Relaxed structures: AgInTe2

In AgInTe2, one In atom in 8 was replaced by Be, Er or Lu. All runs used one cell of 32 atoms, in which the atoms and the lattice relaxed.

AgInTe2 (I-42d), relaxed in optB88-vdW (CP2K) (doubtful: the k-mesh, or the interpolation on it, may be too coarse):
{"group": "I-42d", "cell": {"a": 6.682, "c": 12.867}, "sites": [["Ag", "4a", 0, 0, 0], ["In", "4b", 0, 0, 0.5], ["Te", "8d", 0.2477, 0.75, 0.125]]}

Be substituting for In in AgInTe2 (I-42d), 1 in 8, relaxed in r2SCAN (our DFT code):
{"group": "I-4", "cell": {"a": 9.149, "c": 25.263}, "sites": [["Ag", "4e", 0, 0, 0.2535], ["Ag", "4f", 0, 0.5, 0.0042], ["Ag", "8g", 0.2378, 0.252, 0.6283], ["Be", "2d", 0, 0.5, 0.75], ["In", "2a", 0, 0, 0], ["In", "2b", 0, 0, 0.5], ["In", "2c", 0, 0.5, 0.25], ["In", "8g", 0.2406, 0.7441, 0.6288], ["Te", "8g", 0.0001, 0.2476, 0.434], ["Te", "8g", 0.0011, 0.2725, 0.6961], ["Te", "8g", 0.0033, 0.2464, 0.1873], ["Te", "8g", 0.0035, 0.7448, 0.938]]}

Be substituting for In in AgInTe2 (I-42d), 1 in 8, relaxed in PBEsol (our DFT code):
{"group": "I-4", "cell": {"a": 9.039, "c": 25.041}, "sites": [["Ag", "4e", 0, 0, 0.253], ["Ag", "4f", 0, 0.5, 0.0042], ["Ag", "8g", 0.2374, 0.253, 0.6283], ["Be", "2d", 0, 0.5, 0.75], ["In", "2a", 0, 0, 0], ["In", "2b", 0, 0, 0.5], ["In", "2c", 0, 0.5, 0.25], ["In", "8g", 0.2404, 0.7449, 0.6289], ["Te", "8g", 0.0032, 0.75, 0.4339], ["Te", "8g", 0.0034, 0.2708, 0.6967], ["Te", "8g", 0.0055, 0.742, 0.938], ["Te", "8g", 0.0059, 0.244, 0.1871]]}

Be substituting for In in AgInTe2 (I-42d), 1 in 8, relaxed in SOGGA (VASP):
{"group": "I-4", "cell": {"a": 8.999, "c": 24.916}, "sites": [["Ag", "4e", 0, 0, 0.253], ["Ag", "4f", 0, 0.5, 0.0044], ["Ag", "8g", 0.2373, 0.253, 0.6282], ["Be", "2d", 0, 0.5, 0.75], ["In", "2a", 0, 0, 0], ["In", "2b", 0, 0, 0.5], ["In", "2c", 0, 0.5, 0.25], ["In", "8g", 0.2403, 0.7448, 0.6289], ["Te", "8g", 0.0035, 0.7496, 0.4338], ["Te", "8g", 0.0039, 0.2705, 0.6968], ["Te", "8g", 0.0059, 0.7414, 0.9381], ["Te", "8g", 0.0065, 0.2435, 0.1871]]}

Be substituting for In in AgInTe2 (I-42d), 1 in 8, relaxed in r2SCAN+rVV10 (our DFT code):
{"group": "I-4", "cell": {"a": 9.093, "c": 25.085}, "sites": [["Ag", "4e", 0, 0, 0.2538], ["Ag", "4f", 0, 0.5, 0.0045], ["Ag", "8g", 0.2374, 0.252, 0.6283], ["Be", "2d", 0, 0.5, 0.75], ["In", "2a", 0, 0, 0], ["In", "2b", 0, 0, 0.5], ["In", "2c", 0, 0.5, 0.25], ["In", "8g", 0.2406, 0.7438, 0.6289], ["Te", "8g", 0.0003, 0.752, 0.4339], ["Te", "8g", 0.0015, 0.2723, 0.6963], ["Te", "8g", 0.0041, 0.2456, 0.1872], ["Te", "8g", 0.0042, 0.744, 0.9381]]}

Be substituting for In in AgInTe2 (I-42d), 1 in 8, relaxed in HSE06 (our DFT code):
{"group": "I-4", "cell": {"a": 9.15, "c": 25.272}, "sites": [["Ag", "4e", 0, 0, 0.2539], ["Ag", "4f", 0, 0.5, 0.004], ["Ag", "8g", 0.2386, 0.2517, 0.6281], ["Be", "2d", 0, 0.5, 0.75], ["In", "2a", 0, 0, 0], ["In", "2b", 0, 0, 0.5], ["In", "2c", 0, 0.5, 0.25], ["In", "8g", 0.2409, 0.744, 0.6291], ["Te", "8g", 0.0007, 0.274, 0.6959], ["Te", "8g", 0.0015, 0.2468, 0.434], ["Te", "8g", 0.0023, 0.7457, 0.9379], ["Te", "8g", 0.0026, 0.247, 0.1876]]}

Lu substituting for In in AgInTe2 (I-42d), 1 in 8, relaxed in r2SCAN (our DFT code):
{"group": "I-4", "cell": {"a": 9.273, "c": 25.605}, "sites": [["Ag", "4e", 0, 0, 0.2496], ["Ag", "4f", 0, 0.5, 0.5028], ["Ag", "8g", 0.2485, 0.2487, 0.6251], ["In", "2a", 0, 0, 0], ["In", "2b", 0, 0, 0.5], ["In", "2c", 0, 0.5, 0.25], ["In", "8g", 0.2449, 0.2546, 0.3765], ["Lu", "2d", 0, 0.5, 0.75], ["Te", "8g", 0.0001, 0.2488, 0.9366], ["Te", "8g", 0.0025, 0.2495, 0.1875], ["Te", "8g", 0.0039, 0.7462, 0.4393], ["Te", "8g", 0.0043, 0.7559, 0.6857]]}

Lu substituting for In in AgInTe2 (I-42d), 1 in 8, relaxed in PBEsol (our DFT code):
{"group": "I-4", "cell": {"a": 9.159, "c": 25.38}, "sites": [["Ag", "4e", 0, 0, 0.2496], ["Ag", "4f", 0, 0.5, 0.5026], ["Ag", "8g", 0.248, 0.2491, 0.6252], ["In", "2a", 0, 0, 0], ["In", "2b", 0, 0, 0.5], ["In", "2c", 0, 0.5, 0.25], ["In", "8g", 0.245, 0.745, 0.1236], ["Lu", "2d", 0, 0.5, 0.75], ["Te", "8g", 0.0021, 0.7583, 0.6858], ["Te", "8g", 0.0027, 0.7483, 0.9366], ["Te", "8g", 0.0056, 0.2467, 0.1875], ["Te", "8g", 0.0069, 0.7437, 0.4392]]}

Lu substituting for In in AgInTe2 (I-42d), 1 in 8, relaxed in SOGGA (VASP):
{"group": "I-4", "cell": {"a": 9.12, "c": 25.255}, "sites": [["Ag", "4e", 0, 0, 0.2494], ["Ag", "4f", 0, 0.5, 0.5029], ["Ag", "8g", 0.2478, 0.2492, 0.6252], ["In", "2a", 0, 0, 0], ["In", "2b", 0, 0, 0.5], ["In", "2c", 0, 0.5, 0.25], ["In", "8g", 0.2444, 0.2554, 0.3766], ["Lu", "2d", 0, 0.5, 0.75], ["Te", "8g", 0.002, 0.7593, 0.6857], ["Te", "8g", 0.0029, 0.7481, 0.9365], ["Te", "8g", 0.0062, 0.2464, 0.1875], ["Te", "8g", 0.0078, 0.743, 0.4393]]}

Lu substituting for In in AgInTe2 (I-42d), 1 in 8, relaxed in r2SCAN+rVV10 (our DFT code):
{"group": "I-4", "cell": {"a": 9.215, "c": 25.416}, "sites": [["Ag", "4e", 0, 0, 0.2495], ["Ag", "4f", 0, 0.5, 0.5033], ["Ag", "8g", 0.2478, 0.2486, 0.6253], ["In", "2a", 0, 0, 0], ["In", "2b", 0, 0, 0.5], ["In", "2c", 0, 0.5, 0.25], ["In", "8g", 0.2442, 0.2553, 0.3766], ["Lu", "2d", 0, 0.5, 0.75], ["Te", "8g", 0.0005, 0.7509, 0.9364], ["Te", "8g", 0.0035, 0.249, 0.1875], ["Te", "8g", 0.0046, 0.7568, 0.6857], ["Te", "8g", 0.0052, 0.7452, 0.4395]]}

Lu substituting for In in AgInTe2 (I-42d), 1 in 8, relaxed in HSE06 (our DFT code):
{"group": "I-4", "cell": {"a": 9.251, "c": 25.797}, "sites": [["Ag", "4e", 0, 0, 0.2495], ["Ag", "4f", 0, 0.5, 0.5029], ["Ag", "8g", 0.2482, 0.7501, 0.3752], ["In", "2a", 0, 0, 0], ["In", "2b", 0, 0, 0.5], ["In", "2c", 0, 0.5, 0.25], ["In", "8g", 0.2453, 0.2542, 0.3765], ["Lu", "2d", 0, 0.5, 0.75], ["Te", "8g", 0.0007, 0.2478, 0.9367], ["Te", "8g", 0.0011, 0.2505, 0.1875], ["Te", "8g", 0.0024, 0.7469, 0.4394], ["Te", "8g", 0.0044, 0.7561, 0.685]]}

Lu substituting for In in AgInTe2 (I-42d), 1 in 8, relaxed in optB88-vdW (CP2K):
{"group": "I-4", "cell": {"a": 9.438, "c": 25.875}, "sites": [["Ag", "4e", 0, 0, 0.2497], ["Ag", "4f", 0, 0.5, 0.5024], ["Ag", "8g", 0.2459, 0.2493, 0.6256], ["In", "2a", 0, 0, 0], ["In", "2b", 0, 0, 0.5], ["In", "2c", 0, 0.5, 0.25], ["In", "8g", 0.2448, 0.7451, 0.1236], ["Lu", "2d", 0, 0.5, 0.75], ["Te", "8g", 0.0001, 0.7509, 0.9366], ["Te", "8g", 0.0035, 0.2495, 0.1874], ["Te", "8g", 0.0045, 0.7466, 0.4389], ["Te", "8g", 0.0059, 0.7536, 0.6867]]}
